Crystal record: KMnNiF6 (Imma)

The starting structure is that of RbNi2F6 (Imma), with the Ni on one of its sites replaced by Mn, and Rb replaced by K.

VASP relaxed the atoms and the lattice in PBE+U, with PBE PAW potentials (F, K_sv, Mn_pv, Ni_pv), a 520 eV cutoff, Gaussian smearing of 0.05 eV, U = 3.9 eV on Mn d, U = 6.2 eV on Ni d and 4×4×4 k-points along the computed cell's own vectors. r2SCAN was run once at that geometry, with no U, from the same starting spins. The spins are collinear and spin–orbit coupling is left out, so no moment has an orbital part. An atom's moment is the part within a sphere round it, so the atoms' moments needn't add up to the cell's. In a test, such moments on V to Ni lay typically 0.2 to 0.4 μB from measured ordered moments. In a test, a search of spin orders like the one below ended with antiparallel spins for three in four known antiferromagnets, and with parallel ones for seven in eight ferromagnets.

Computing times, on virtual CPUs of a shared Intel Xeon server
Method | k-points | Work | Runs | Total CPU time
PBE+U (VASP) | 4×4×4 | 1 cell of 18 atoms, relaxed | 14 | 12 h
r2SCAN (VASP) | 4×4×4 | 1 cell of 18 atoms, fixed geometry | 1 | 4 h
A total includes any relaxation, mostly from another method's geometry, and further runs for band edges, spin states, other properties or references, whose cells and meshes can differ.

The PBE+U formation energy is against the pure elements, each relaxed by the same method but with no U on Mn or Ni. It includes the fitted corrections of Wang et al. (2021) that the Materials Project uses: −0.462 eV for each F, −1.668 eV for each Mn and −2.541 eV for each Ni. In a test on known compounds, such values lay typically 0.05 eV per atom from measured enthalpies, and over 0.18 in one case of ten. It doesn't show whether the crystal is stable against other compounds.

Net spin moment of the 18-atom cell: PBE+U gives 4.00 μB, r2SCAN gives 4.00 μB
Formation energy: PBE+U gives −2.722 eV/atom
Volume: PBE+U gives 15.49 Å³ per atom

In PBE+U the state given has antiparallel spins that don't cancel, and a gap at the computed k-points. Its spins started with sizes of 5 μB on Mn and 3 μB on Ni. The crystal was first relaxed from a start with parallel spins, and two other patterns of signs were then tried at that geometry. The lower lay 4 meV per atom of Mn or Ni below the first state, so it was relaxed in its turn and is the one given. The first had parallel spins, with a net moment of 12.00 μB for this cell. So small a difference leaves the true order open. The relaxation kept the symmetry of the atoms and their starting spins. Any distortions of under 0.02 Å were then averaged out.

The crystal is orthorhombic (Imma). Its 18-atom cell in fractional coordinates:
a, b, c = 7.289, 7.289, 7.289 Å; α, β, γ = 116.13°, 121.06°, 92.5°
F 0.8138 0.0675 0.1373
F 0.5837 0.3337 0.25
F 0.1862 0.9325 0.8627
F 0.4163 0.6663 0.75
F 0.5698 0.9325 0.2462
F 0.8339 0.0839 0.75
F 0.1661 0.9161 0.25
F 0.8138 0.6764 0.7462
F 0.5698 0.3236 0.6373
F 0.4302 0.6764 0.3627
F 0.4302 0.0675 0.7538
F 0.1862 0.3236 0.2538
K 0.1142 0.3642 0.75
K 0.8858 0.6358 0.25
Mn 0.5 0 0
Mn 0.5 0.5 0.5
Ni 0.5 0 0.5
Ni 0 0 0

Spin moments in μB, in the same order of atoms:
PBE+U: 0.01 0.00 0.01 0.00 0.01 0.04 0.04 0.02 0.02 0.02 0.01 0.02 0.00 0.00 3.84 −3.79 1.84 1.84
r2SCAN: 0.04 0.00 0.04 0.00 0.04 0.07 0.07 0.02 0.02 0.02 0.04 0.02 0.00 0.00 3.78 −3.72 1.76 1.76